Relaxed structures from a DFT study of Si on Dy's site in Dy2O3 (Ia-3)

They can include metastable forms and reference structures, such as a clean host or a free molecule. Learned potentials proposed many of the starting structures, and made any amorphous part.

A periodic cell (Dy63O96Si, charge +1), relaxed in r2SCAN:
160
Lattice="-10.5989 -10.5989 0 -10.5989 0 -10.5989 0 -10.5989 -10.5989" pbc="T T T"
O -12.009 -11.965 -20.146
O -14.852 -14.405 -19.825
O -17.287 -17.05 -19.693
Dy -13.582 -15.896 -18.553
Dy -12.876 -10.599 -18.548
Si -7.97 -10.598 -18.548
Dy -15.893 -13.247 -18.203
Dy -10.573 -7.942 -18.22
O -9.009 -9.681 -17.581
O -17.267 -14.866 -17.408
O -14.505 -11.639 -17.399
O -14.807 -17.358 -17.292
O -11.625 -12.103 -17.271
O -16.742 -19.428 -17.001
O -19.704 -17.304 -16.953
O -14.399 -14.52 -16.94
O -12.009 -9.232 -16.95
Dy -15.91 -21.111 -15.927
Dy -13.248 -18.207 -15.906
Dy -15.893 -15.903 -15.903
Dy -18.549 -13.591 -15.902
Dy -13.245 -12.911 -15.9
Dy -10.575 -10.633 -15.891
Dy -7.894 -8.262 -15.874
O -14.408 -19.842 -14.868
O -9.063 -11.963 -14.859
O -14.392 -9.225 -14.86
O -17.4 -17.258 -14.825
O -12.084 -14.525 -14.847
O -9.563 -9.113 -14.564
O -11.64 -17.4 -14.522
O -16.941 -14.399 -14.54
O -14.833 -12.094 -14.526
O -11.652 -6.795 -14.529
O -14.523 -16.951 -14.406
O -19.833 -14.853 -14.406
O -9.202 -14.834 -14.433
O -11.938 -11.628 -14.416
O -6.674 -9.572 -14.358
Dy -15.895 -18.547 -13.579
Dy -10.592 -13.251 -13.583
Dy -2.995 -10.608 -13.255
Dy -18.217 -15.898 -13.249
Dy -12.91 -15.898 -13.249
Dy -13.594 -10.589 -13.244
Dy -8.291 -10.592 -13.226
Dy -12.914 -5.299 -13.249
Dy -10.592 -18.546 -12.914
Dy -15.896 -13.249 -12.919
Dy -5.305 -13.245 -12.903
Dy -10.608 -7.951 -12.911
O -11.938 -20.169 -12.081
O -9.202 -16.963 -12.065
O -14.523 -14.845 -12.092
O -17.273 -11.625 -12.14
O -6.672 -11.648 -12.079
O -11.981 -9.552 -12.093
O -9.234 -6.345 -12.092
O -11.64 -14.396 -11.976
O -9.559 -12.095 -11.965
O -14.886 -9.117 -11.964
O -4.234 -9.104 -11.972
O -6.343 -6.798 -11.958
O -11.653 -3.803 -11.969
O -20.162 -12.085 -11.934
O -12.083 -17.271 -11.651
O -17.4 -14.538 -11.673
O -6.794 -14.54 -11.642
O -14.408 -11.955 -11.63
O -3.793 -11.973 -11.638
O -9.114 -9.221 -11.641
O -12.104 -6.675 -11.64
Dy -10.575 -21.163 -10.606
Dy -7.996 -18.222 -10.579
Dy -15.893 -15.893 -10.595
Dy -10.602 -15.88 -10.599
Dy -13.248 -13.59 -10.591
Dy -18.493 -12.935 -10.623
Dy -7.946 -12.908 -10.591
Dy -15.909 -10.685 -10.571
Dy -10.612 -10.595 -10.59
Dy -5.294 -10.598 -10.594
Dy -13.28 -8.293 -10.594
Dy -2.645 -8.287 -10.599
Dy -7.95 -7.606 -10.596
Dy -15.899 -5.324 -10.582
Dy -10.605 -5.3 -10.603
Dy -13.241 -2.988 -10.593
O -6.789 -9.224 -9.556
O -3.8 -6.677 -9.558
O -9.091 -14.533 -9.546
O -16.74 -12.37 -9.498
O -12.106 -11.967 -9.547
O -14.412 -6.679 -9.539
O -9.105 -3.893 -9.544
O -9.566 -17.386 -9.239
O -14.807 -14.439 -9.205
O -6.34 -12.092 -9.222
O -11.675 -9.104 -9.22
O -1.026 -9.095 -9.226
O -9.551 -6.778 -9.224
O -11.957 -14.852 -9.105
O -9.23 -11.645 -9.101
O -14.591 -9.56 -9.101
O -3.906 -9.558 -9.098
O -6.668 -6.33 -9.089
O -11.949 -4.23 -9.086
O -17.729 -9.591 -9.012
O -9.009 -0.918 -8.917
Dy -10.602 -13.246 -8.284
Dy -5.295 -7.95 -8.295
Dy -10.574 -2.657 -8.277
Dy -15.916 -7.983 -8.192
Dy -8.285 -5.291 -7.952
Dy -8.285 -15.907 -7.946
Dy -12.935 -10.599 -7.95
Dy -7.607 -10.598 -7.95
Dy -2.982 -5.302 -7.944
Dy -5.316 -2.615 -7.707
Dy -10.601 -7.951 -7.615
O -7.129 -1.008 -6.888
O -14.591 -11.637 -6.798
O -9.23 -9.553 -6.798
O -1.351 -6.37 -6.813
O -11.958 -6.345 -6.795
O -6.688 -4.147 -6.804
O -9.551 -14.419 -6.675
O -11.675 -12.093 -6.678
O -6.34 -9.106 -6.677
O -4.253 -6.792 -6.673
O -9.566 -3.811 -6.66
O -12.106 -9.23 -6.353
O -9.091 -6.665 -6.352
O -3.813 -3.92 -6.36
O -6.79 -11.973 -6.344
Dy -13.28 -12.904 -5.306
Dy -10.612 -10.602 -5.309
Dy -5.294 -10.6 -5.305
Dy -7.946 -8.289 -5.308
Dy -2.642 -7.611 -5.305
Dy -10.603 -5.317 -5.3
Dy -5.3 -5.275 -5.317
Dy -0.007 -5.298 -5.296
Dy -7.996 -2.975 -5.319
O -9.114 -11.977 -4.258
O -6.794 -6.657 -4.256
O -1.505 -3.923 -4.259
O -6.364 -3.764 -3.953
O -9.559 -9.102 -3.934
O -4.287 -1.481 -3.935
O -11.981 -11.646 -3.805
O -6.672 -9.549 -3.82
O -3.933 -6.335 -3.82
Dy -10.608 -13.246 -2.989
Dy -5.304 -7.952 -2.996
Dy -8.291 -10.606 -2.673
Dy -7.6 -5.299 -2.65
O -3.933 -4.264 -1.481
O -6.364 -6.835 -1.347
O -9.063 -9.234 -1.04

A periodic cell (Dy63O96Si, charge -1), relaxed in r2SCAN:
160
Lattice="-10.5989 -10.5989 0 -10.5989 0 -10.5989 0 -10.5989 -10.5989" pbc="T T T"
Dy -21.152 -21.143 -21.156
O -12.036 -11.957 -20.135
O -14.845 -14.372 -19.829
O -17.291 -16.871 -19.704
Dy -13.604 -15.905 -18.564
Dy -12.889 -10.601 -18.528
Si -7.998 -10.63 -18.44
Dy -15.904 -13.247 -18.2
Dy -10.556 -7.963 -18.205
O -17.289 -14.84 -17.386
O -14.529 -11.636 -17.395
O -9.141 -9.785 -17.384
O -14.809 -17.34 -17.314
O -11.663 -12.114 -17.247
O -16.726 -19.412 -17.046
O -19.698 -17.315 -16.941
O -14.422 -14.52 -16.945
O -12.043 -9.227 -16.933
Dy -15.938 -21.112 -15.967
Dy -13.282 -18.204 -15.935
Dy -15.915 -15.934 -15.936
Dy -10.611 -15.917 -15.886
Dy -18.543 -13.582 -15.882
Dy -13.27 -12.925 -15.889
Dy -7.894 -8.294 -15.896
Dy -10.593 -5.297 -15.888
Dy -10.608 -10.631 -15.849
O -14.411 -19.834 -14.862
O -14.397 -9.216 -14.898
O -17.419 -17.267 -14.822
O -12.11 -14.543 -14.846
O -9.105 -11.973 -14.814
O -11.672 -17.412 -14.531
O -16.937 -14.41 -14.531
O -14.863 -12.087 -14.542
O -9.561 -9.109 -14.528
O -11.64 -6.788 -14.523
O -14.542 -16.951 -14.414
O -19.827 -14.844 -14.387
O -9.234 -14.818 -14.446
O -11.966 -11.68 -14.397
O -6.682 -9.579 -14.373
Dy -15.905 -18.551 -13.591
Dy -10.607 -13.265 -13.574
Dy -13.569 -10.588 -13.264
Dy -2.994 -10.592 -13.253
Dy -18.203 -15.892 -13.239
Dy -12.923 -15.911 -13.249
Dy -8.3 -10.595 -13.227
Dy -12.904 -5.287 -13.246
Dy -10.6 -18.538 -12.906
Dy -15.891 -13.24 -12.912
Dy -5.299 -13.22 -12.915
Dy -10.59 -7.944 -12.902
O -11.948 -20.173 -12.053
O -9.239 -16.9 -12.146
O -14.531 -14.865 -12.084
O -17.269 -11.656 -12.149
O -6.67 -11.622 -12.075
O -11.931 -9.559 -12.102
O -14.736 -9.086 -12.05
O -9.219 -6.339 -12.083
O -11.657 -14.412 -11.968
O -9.556 -12.104 -11.952
O -4.241 -9.089 -11.968
O -6.334 -6.796 -11.954
O -11.635 -3.793 -11.967
O -20.152 -12.064 -11.899
O -6.796 -14.483 -11.664
O -14.336 -11.986 -11.713
O -12.099 -17.277 -11.642
O -17.404 -14.53 -11.644
O -3.797 -11.952 -11.637
O -9.092 -9.219 -11.628
O -12.083 -6.663 -11.645
Dy -7.911 -18.16 -10.643
Dy -15.895 -15.883 -10.584
Dy -10.598 -15.894 -10.6
Dy -5.301 -15.885 -10.605
Dy -13.25 -13.583 -10.599
Dy -18.48 -12.908 -10.568
Dy -7.944 -12.9 -10.587
Dy -15.876 -10.608 -10.601
Dy -10.601 -10.594 -10.589
Dy -5.294 -10.589 -10.59
Dy -13.254 -8.29 -10.6
Dy -2.642 -8.294 -10.584
Dy -7.945 -7.599 -10.589
Dy -10.595 -5.287 -10.594
Dy -13.234 -2.972 -10.595
O -16.931 -8.846 -10.165
O -14.404 -6.661 -9.581
O -9.104 -14.517 -9.549
O -16.729 -12.317 -9.466
O -12.088 -11.974 -9.542
O -6.785 -9.216 -9.545
O -3.8 -6.674 -9.549
O -9.1 -3.906 -9.537
O -9.579 -17.378 -9.22
O -14.809 -14.432 -9.2
O -6.34 -12.078 -9.218
O -11.627 -9.105 -9.218
O -1.039 -9.094 -9.199
O -9.547 -6.782 -9.219
O -11.953 -14.849 -9.098
O -9.224 -11.639 -9.087
O -14.475 -9.579 -9.093
O -3.915 -9.554 -9.087
O -6.667 -6.335 -9.082
O -11.967 -4.247 -9.11
O -9.113 -1.035 -8.801
Dy -15.961 -8.013 -8.36
Dy -10.598 -13.245 -8.277
Dy -5.291 -7.941 -8.281
Dy -10.604 -2.671 -8.246
Dy -8.302 -15.898 -7.95
Dy -12.901 -10.596 -7.942
Dy -7.607 -10.591 -7.94
Dy -8.29 -5.289 -7.942
Dy -2.976 -5.291 -7.944
Dy -5.332 -2.595 -7.689
Dy -10.597 -7.946 -7.605
O -14.574 -11.635 -6.796
O -9.223 -9.549 -6.786
O -1.338 -6.367 -6.808
O -11.96 -6.339 -6.807
O -6.685 -4.174 -6.812
O -9.556 -14.403 -6.654
O -11.65 -12.098 -6.653
O -6.345 -9.093 -6.669
O -4.247 -6.777 -6.671
O -9.577 -3.827 -6.658
O -7.157 -1.151 -6.645
O -3.797 -3.91 -6.355
O -6.803 -11.961 -6.338
O -12.088 -9.226 -6.337
O -9.101 -6.669 -6.343
Dy -13.271 -12.895 -5.297
Dy -10.592 -10.594 -5.291
Dy -5.302 -10.587 -5.29
Dy -7.942 -8.278 -5.29
Dy -2.641 -7.598 -5.301
Dy -5.299 -5.258 -5.316
Dy -7.997 -2.937 -5.348
O -6.791 -6.635 -4.292
O -9.097 -11.959 -4.222
O -1.487 -3.913 -4.25
O -6.362 -3.729 -3.973
O -9.556 -9.089 -3.925
O -4.268 -1.465 -3.937
O -11.967 -11.634 -3.791
O -6.668 -9.524 -3.793
O -3.922 -6.318 -3.82
Dy -10.59 -13.227 -2.967
Dy -5.286 -7.927 -2.971
Dy -7.604 -5.25 -2.686
Dy -8.279 -10.578 -2.623
O -6.333 -6.666 -1.458
O -3.916 -4.22 -1.504
O -9.113 -9.193 -1.042

A periodic cell (Dy63O96Si, charge -3), relaxed in r2SCAN:
160
Lattice="-10.5989 -10.5989 0 -10.5989 0 -10.5989 0 -10.5989 -10.5989" pbc="T T T"
Dy -21.112 -21.044 -21.095
O -12.079 -11.949 -20.131
O -14.853 -14.388 -19.826
O -17.309 -16.91 -19.672
Si -18.968 -20.732 -18.919
Dy -13.606 -15.908 -18.567
Dy -12.94 -10.593 -18.555
Dy -10.533 -8.024 -18.297
Dy -15.914 -13.255 -18.209
O -17.292 -14.838 -17.396
O -14.553 -11.646 -17.403
O -9.224 -9.704 -17.399
O -14.801 -17.34 -17.316
O -11.678 -12.11 -17.271
O -16.693 -19.408 -17.022
O -19.685 -17.315 -16.96
O -14.429 -14.522 -16.95
O -12.082 -9.249 -16.947
Dy -13.275 -18.203 -15.925
Dy -15.927 -15.944 -15.948
Dy -10.609 -15.895 -15.903
Dy -18.552 -13.596 -15.893
Dy -13.276 -12.915 -15.908
Dy -10.609 -10.633 -15.89
Dy -7.89 -8.32 -15.929
Dy -10.594 -5.329 -15.909
O -12.117 -14.529 -14.869
O -14.402 -9.236 -14.899
O -14.34 -19.809 -14.793
O -17.426 -17.272 -14.835
O -9.125 -12 -14.839
O -11.679 -17.379 -14.548
O -16.938 -14.411 -14.54
O -14.874 -12.096 -14.547
O -9.566 -9.13 -14.541
O -11.638 -6.805 -14.525
O -14.554 -16.933 -14.428
O -9.258 -14.875 -14.386
O -19.823 -14.848 -14.394
O -11.978 -11.672 -14.418
O -6.673 -9.567 -14.361
Dy -15.905 -18.561 -13.604
Dy -10.613 -13.263 -13.595
Dy -18.202 -15.897 -13.251
Dy -12.943 -15.889 -13.261
Dy -13.579 -10.598 -13.267
Dy -8.293 -10.613 -13.27
Dy -2.967 -10.595 -13.229
Dy -12.904 -5.299 -13.248
Dy -10.621 -18.529 -12.933
Dy -15.907 -13.241 -12.909
Dy -5.287 -13.248 -12.915
Dy -10.585 -7.959 -12.917
O -11.974 -20.103 -12.072
O -9.257 -16.933 -12.096
O -14.556 -14.864 -12.084
O -6.677 -11.651 -12.102
O -17.265 -11.646 -12.136
O -11.93 -9.568 -12.115
O -9.224 -6.345 -12.098
O -11.692 -14.381 -11.989
O -9.561 -12.11 -11.972
O -14.733 -9.11 -12.038
O -4.289 -9.111 -11.969
O -6.334 -6.792 -11.963
O -11.64 -3.799 -11.965
O -20.142 -12.052 -11.929
O -12.131 -17.242 -11.662
O -17.426 -14.528 -11.662
O -14.348 -11.991 -11.713
O -9.084 -9.23 -11.654
O -6.799 -14.509 -11.63
O -3.813 -11.963 -11.612
O -12.079 -6.672 -11.65
Dy -10.614 -15.868 -10.62
Dy -13.273 -13.587 -10.588
Dy -18.495 -12.888 -10.557
Dy -7.948 -12.901 -10.605
Dy -15.877 -10.642 -10.557
Dy -10.593 -10.601 -10.61
Dy -5.317 -10.597 -10.607
Dy -13.254 -8.298 -10.603
Dy -2.695 -8.265 -10.616
Dy -7.946 -7.599 -10.608
Dy -15.928 -5.334 -10.596
Dy -10.595 -5.288 -10.602
Dy -5.321 -5.255 -10.562
Dy -13.241 -2.972 -10.589
Dy -8.029 -18.273 -10.536
O -16.922 -8.868 -10.165
O -9.113 -14.487 -9.565
O -12.083 -11.972 -9.559
O -6.82 -9.222 -9.556
O -14.399 -6.675 -9.575
O -9.106 -3.906 -9.55
O -3.839 -6.67 -9.549
O -16.715 -12.381 -9.445
O -9.647 -17.259 -9.213
O -14.796 -14.458 -9.195
O -6.354 -12.09 -9.225
O -11.607 -9.1 -9.24
O -1.202 -9.057 -9.216
O -9.557 -6.787 -9.235
O -11.965 -14.835 -9.097
O -9.227 -11.63 -9.102
O -14.457 -9.588 -9.091
O -3.983 -9.562 -9.098
O -6.695 -6.345 -9.102
O -11.962 -4.247 -9.113
O -9.206 -1.01 -8.97
Dy -10.598 -13.246 -8.293
Dy -15.961 -8.041 -8.347
Dy -5.314 -7.941 -8.294
Dy -10.605 -2.64 -8.279
Dy -8.323 -15.895 -7.963
Dy -7.611 -10.596 -7.95
Dy -12.876 -10.6 -7.945
Dy -8.303 -5.286 -7.943
Dy -2.984 -5.298 -7.939
Dy -10.594 -7.944 -7.611
Dy -5.341 -2.584 -7.58
O -14.467 -11.634 -6.794
O -9.224 -9.554 -6.806
O -11.955 -6.336 -6.822
O -1.356 -6.35 -6.793
O -6.68 -4.302 -6.797
O -9.565 -14.405 -6.662
O -11.614 -12.098 -6.659
O -6.353 -9.101 -6.679
O -4.252 -6.809 -6.674
O -9.571 -3.808 -6.671
O -6.814 -11.968 -6.345
O -12.08 -9.216 -6.346
O -9.106 -6.671 -6.347
O -3.789 -3.934 -6.32
O -6.558 -1.561 -6.03
Dy -15.898 -10.572 -5.354
Dy -13.245 -12.908 -5.288
Dy -10.591 -10.594 -5.294
Dy -5.308 -10.589 -5.297
Dy -7.945 -8.284 -5.297
Dy -2.631 -7.618 -5.321
Dy -5.292 -5.303 -5.294
Dy -7.921 -3.006 -5.282
O -6.798 -6.679 -4.271
O -9.095 -11.968 -4.249
O -1.475 -3.932 -4.241
O -9.568 -9.08 -3.964
O -6.333 -3.852 -3.89
O -4.187 -1.497 -3.886
O -11.939 -11.634 -3.788
O -6.671 -9.545 -3.811
O -3.913 -6.36 -3.8
Dy -10.579 -13.226 -2.957
Dy -5.298 -7.955 -2.949
Dy -8.286 -10.591 -2.637
Dy -7.607 -5.313 -2.632
O -3.917 -4.247 -1.492
O -6.333 -6.712 -1.431
O -9.125 -9.186 -1.166

A periodic cell (Dy63O96Si, charge -2, atomic moments summing to 0.5 μB), relaxed in r2SCAN:
160
Lattice="-10.5989 -10.5989 0 -10.5989 0 -10.5989 0 -10.5989 -10.5989" pbc="T T T"
O -12.073 -11.952 -20.145
O -14.856 -14.394 -19.83
O -17.301 -16.912 -19.682
Si -19.118 -20.72 -18.93
Dy -13.605 -15.91 -18.564
Dy -12.934 -10.595 -18.554
Dy -10.598 -7.957 -18.268
Dy -15.915 -13.256 -18.213
O -17.293 -14.844 -17.397
O -14.55 -11.647 -17.405
O -9.252 -9.732 -17.424
O -14.812 -17.355 -17.307
O -11.683 -12.11 -17.269
O -16.78 -19.492 -17.128
O -19.709 -17.325 -16.964
O -14.429 -14.526 -16.953
O -12.088 -9.236 -16.95
Dy -13.269 -18.207 -15.923
Dy -15.921 -15.935 -15.942
Dy -18.552 -13.595 -15.893
Dy -13.281 -12.924 -15.906
Dy -10.635 -10.64 -15.867
Dy -7.894 -8.319 -15.934
Dy -10.597 -5.317 -15.9
O -17.425 -17.28 -14.854
O -12.117 -14.536 -14.866
O -14.407 -9.234 -14.892
O -14.365 -19.809 -14.818
O -9.136 -11.997 -14.843
O -9.566 -9.127 -14.557
O -11.673 -17.388 -14.543
O -16.94 -14.415 -14.538
O -14.875 -12.098 -14.547
O -11.643 -6.801 -14.53
O -14.551 -16.936 -14.426
O -19.826 -14.853 -14.396
O -9.255 -14.877 -14.385
O -11.987 -11.677 -14.412
O -6.677 -9.559 -14.385
Dy -15.904 -18.56 -13.608
Dy -10.612 -13.27 -13.591
Dy -18.201 -15.899 -13.254
Dy -12.94 -15.898 -13.26
Dy -13.584 -10.598 -13.263
Dy -8.291 -10.615 -13.276
Dy -2.99 -10.597 -13.251
Dy -12.907 -5.301 -13.248
Dy -10.616 -18.531 -12.928
Dy -15.902 -13.246 -12.914
Dy -5.294 -13.249 -12.92
Dy -10.586 -7.956 -12.924
O -11.978 -20.128 -12.077
O -9.254 -16.939 -12.099
O -14.551 -14.868 -12.09
O -17.265 -11.654 -12.13
O -6.676 -11.648 -12.105
O -11.933 -9.565 -12.119
O -9.223 -6.342 -12.101
O -11.684 -14.396 -11.984
O -9.558 -12.11 -11.976
O -14.752 -9.108 -12.027
O -4.284 -9.108 -11.974
O -6.339 -6.792 -11.972
O -11.644 -3.797 -11.967
O -20.155 -12.056 -11.914
O -12.124 -17.255 -11.659
O -17.422 -14.522 -11.65
O -14.348 -11.999 -11.714
O -9.086 -9.231 -11.666
O -12.073 -6.671 -11.653
O -6.798 -14.515 -11.637
O -3.81 -11.964 -11.624
Dy -10.578 -21.085 -10.566
Dy -10.61 -15.878 -10.618
Dy -13.267 -13.592 -10.591
Dy -18.487 -12.889 -10.564
Dy -7.949 -12.906 -10.608
Dy -15.857 -10.641 -10.565
Dy -10.592 -10.603 -10.613
Dy -5.316 -10.599 -10.608
Dy -13.244 -8.297 -10.609
Dy -2.696 -8.268 -10.615
Dy -7.949 -7.603 -10.61
Dy -10.592 -5.286 -10.606
Dy -5.315 -5.27 -10.575
Dy -13.25 -2.979 -10.595
Dy -7.995 -18.262 -10.549
O -16.977 -8.942 -10.052
O -9.11 -14.502 -9.562
O -12.081 -11.977 -9.562
O -6.816 -9.224 -9.558
O -14.392 -6.67 -9.581
O -3.833 -6.67 -9.55
O -9.109 -3.89 -9.543
O -16.777 -12.284 -9.386
O -9.636 -17.297 -9.218
O -14.821 -14.44 -9.208
O -6.353 -12.092 -9.229
O -11.603 -9.101 -9.242
O -1.167 -9.063 -9.223
O -9.556 -6.783 -9.238
O -11.969 -14.845 -9.098
O -9.226 -11.638 -9.106
O -14.448 -9.58 -9.096
O -3.97 -9.558 -9.102
O -6.692 -6.345 -9.106
O -11.968 -4.25 -9.11
O -9.219 -0.99 -8.929
Dy -10.598 -13.25 -8.294
Dy -15.929 -8.017 -8.346
Dy -5.316 -7.942 -8.292
Dy -10.622 -2.662 -8.265
Dy -8.317 -15.902 -7.963
Dy -7.613 -10.598 -7.952
Dy -12.873 -10.602 -7.949
Dy -8.301 -5.289 -7.944
Dy -3.001 -5.287 -7.945
Dy -10.592 -7.946 -7.612
Dy -5.345 -2.583 -7.585
O -14.475 -11.634 -6.802
O -9.225 -9.556 -6.801
O -11.959 -6.339 -6.818
O -1.367 -6.348 -6.801
O -6.684 -4.293 -6.799
O -9.562 -14.412 -6.663
O -11.613 -12.101 -6.66
O -6.352 -9.103 -6.678
O -4.256 -6.803 -6.674
O -9.577 -3.813 -6.669
O -6.814 -11.971 -6.347
O -12.077 -9.22 -6.346
O -9.103 -6.673 -6.348
O -3.797 -3.931 -6.323
O -6.605 -1.531 -6.088
Dy -15.912 -10.578 -5.371
Dy -13.251 -12.904 -5.296
Dy -10.591 -10.596 -5.293
Dy -5.311 -10.594 -5.3
Dy -7.945 -8.286 -5.297
Dy -2.649 -7.612 -5.309
Dy -10.605 -5.303 -5.3
Dy -5.303 -5.298 -5.297
Dy -7.928 -2.998 -5.29
O -6.798 -6.68 -4.263
O -9.095 -11.97 -4.237
O -1.478 -3.928 -4.243
O -9.561 -9.087 -3.95
O -6.342 -3.842 -3.9
O -4.206 -1.495 -3.903
O -11.947 -11.637 -3.788
O -6.672 -9.549 -3.806
O -3.922 -6.357 -3.799
Dy -10.585 -13.232 -2.963
Dy -5.3 -7.954 -2.955
Dy -8.283 -10.591 -2.635
Dy -7.609 -5.313 -2.636
O -3.921 -4.248 -1.496
O -6.353 -6.744 -1.407
O -9.13 -9.198 -1.129
Dy -5.324 -5.325 -0.003

A periodic cell (Dy63O96Si, atomic moments summing to 0.6 μB), relaxed in r2SCAN:
160
Lattice="-10.5989 -10.5989 0 -10.5989 0 -10.5989 0 -10.5989 -10.5989" pbc="T T T"
Dy -15.904 -15.904 -21.181
O -12.032 -11.969 -20.128
O -14.848 -14.39 -19.816
O -17.291 -17.049 -19.712
Dy -13.595 -15.9 -18.55
Dy -12.893 -10.599 -18.534
Si -7.998 -10.625 -18.5
Dy -15.902 -13.251 -18.197
Dy -10.576 -7.94 -18.223
O -9.04 -9.706 -17.532
O -17.278 -14.875 -17.41
O -14.514 -11.649 -17.401
O -14.818 -17.363 -17.3
O -11.63 -12.102 -17.264
O -16.732 -19.414 -16.977
O -19.708 -17.313 -16.948
O -14.412 -14.526 -16.931
O -12.023 -9.232 -16.937
Dy -15.917 -21.11 -15.921
Dy -13.264 -18.207 -15.909
Dy -15.91 -15.915 -15.909
Dy -18.557 -13.589 -15.891
Dy -13.252 -12.915 -15.898
Dy -10.588 -10.629 -15.878
Dy -7.901 -8.266 -15.868
O -14.415 -19.842 -14.86
O -14.408 -9.23 -14.867
O -17.415 -17.263 -14.815
O -12.093 -14.529 -14.845
O -9.069 -11.961 -14.848
O -9.565 -9.11 -14.551
O -11.66 -17.398 -14.527
O -16.947 -14.412 -14.54
O -14.839 -12.101 -14.536
O -11.659 -6.794 -14.523
O -14.535 -16.951 -14.405
O -19.84 -14.85 -14.395
O -9.215 -14.82 -14.444
O -11.94 -11.64 -14.414
O -6.682 -9.578 -14.351
Dy -15.904 -18.548 -13.578
Dy -10.601 -13.255 -13.577
Dy -18.221 -15.897 -13.243
Dy -12.915 -15.9 -13.243
Dy -13.589 -10.591 -13.237
Dy -8.3 -10.591 -13.218
Dy -3.005 -10.607 -13.249
Dy -12.927 -5.299 -13.245
Dy -10.611 -18.549 -12.905
Dy -15.892 -13.252 -12.918
Dy -5.311 -13.238 -12.898
Dy -10.61 -7.95 -12.906
O -17.292 -11.708 -12.169
O -11.975 -20.175 -12.067
O -9.197 -16.97 -12.09
O -14.525 -14.86 -12.084
O -6.678 -11.636 -12.073
O -11.951 -9.56 -12.091
O -9.236 -6.344 -12.086
O -11.645 -14.404 -11.97
O -9.564 -12.096 -11.959
O -14.78 -9.103 -11.997
O -4.25 -9.1 -11.966
O -6.345 -6.803 -11.953
O -11.652 -3.799 -11.964
O -20.17 -12.076 -11.911
O -17.404 -14.558 -11.657
O -14.421 -11.954 -11.657
O -12.093 -17.274 -11.644
O -6.801 -14.503 -11.641
O -3.802 -11.966 -11.631
O -9.111 -9.218 -11.63
O -12.099 -6.67 -11.638
Dy -10.6 -21.16 -10.598
Dy -7.917 -18.273 -10.649
Dy -10.589 -15.907 -10.592
Dy -13.265 -13.577 -10.599
Dy -18.49 -12.943 -10.62
Dy -7.954 -12.902 -10.583
Dy -15.995 -10.592 -10.615
Dy -10.614 -10.596 -10.583
Dy -5.303 -10.596 -10.586
Dy -13.279 -8.286 -10.592
Dy -2.656 -8.289 -10.588
Dy -7.954 -7.602 -10.59
Dy -10.609 -5.295 -10.599
Dy -5.297 -5.295 -10.591
Dy -13.245 -2.983 -10.59
O -6.798 -9.222 -9.552
O -9.096 -14.535 -9.545
O -16.771 -12.326 -9.487
O -12.111 -11.968 -9.543
O -14.414 -6.666 -9.545
O -3.807 -6.677 -9.55
O -9.111 -3.898 -9.537
O -9.565 -17.407 -9.238
O -14.817 -14.43 -9.207
O -6.346 -12.09 -9.216
O -11.676 -9.111 -9.212
O -1.049 -9.1 -9.21
O -9.56 -6.782 -9.22
O -11.961 -14.855 -9.107
O -9.236 -11.647 -9.089
O -14.604 -9.554 -9.114
O -3.92 -9.557 -9.09
O -6.674 -6.332 -9.082
O -11.959 -4.237 -9.087
O -17.75 -9.612 -8.912
O -9.037 -0.936 -8.876
Dy -10.61 -13.253 -8.28
Dy -5.301 -7.948 -8.286
Dy -10.587 -2.662 -8.27
Dy -15.939 -7.995 -8.208
Dy -8.294 -15.928 -7.962
Dy -12.952 -10.599 -7.955
Dy -7.612 -10.599 -7.942
Dy -8.292 -5.292 -7.948
Dy -2.988 -5.297 -7.944
Dy -5.328 -2.602 -7.724
Dy -10.61 -7.955 -7.608
O -14.603 -11.635 -6.793
O -9.238 -9.556 -6.793
O -1.358 -6.368 -6.808
O -11.966 -6.347 -6.794
O -6.691 -4.145 -6.81
O -7.158 -1.035 -6.835
O -9.558 -14.422 -6.67
O -11.683 -12.094 -6.672
O -6.347 -9.106 -6.683
O -4.26 -6.788 -6.667
O -9.575 -3.813 -6.661
O -9.103 -6.665 -6.352
O -3.813 -3.921 -6.355
O -6.801 -11.979 -6.345
O -12.117 -9.235 -6.348
Dy -13.287 -12.906 -5.3
Dy -10.607 -10.602 -5.292
Dy -5.3 -10.6 -5.301
Dy -7.95 -8.291 -5.302
Dy -2.662 -7.613 -5.287
Dy -10.61 -5.318 -5.297
Dy -5.303 -5.279 -5.303
Dy -0.011 -5.301 -5.292
Dy -8.002 -2.964 -5.33
O -6.809 -6.655 -4.262
O -1.506 -3.921 -4.252
O -9.108 -11.966 -4.235
O -6.369 -3.747 -3.96
O -6.684 -9.562 -3.857
O -9.566 -9.092 -3.926
O -4.29 -1.477 -3.93
O -11.985 -11.643 -3.798
O -3.947 -6.338 -3.805
Dy -10.602 -13.231 -2.975
Dy -5.346 -7.984 -2.939
Dy -7.599 -5.279 -2.653
Dy -8.265 -10.558 -2.613
O -3.933 -4.245 -1.479
O -6.341 -6.707 -1.388
O -9.172 -9.213 -1.025
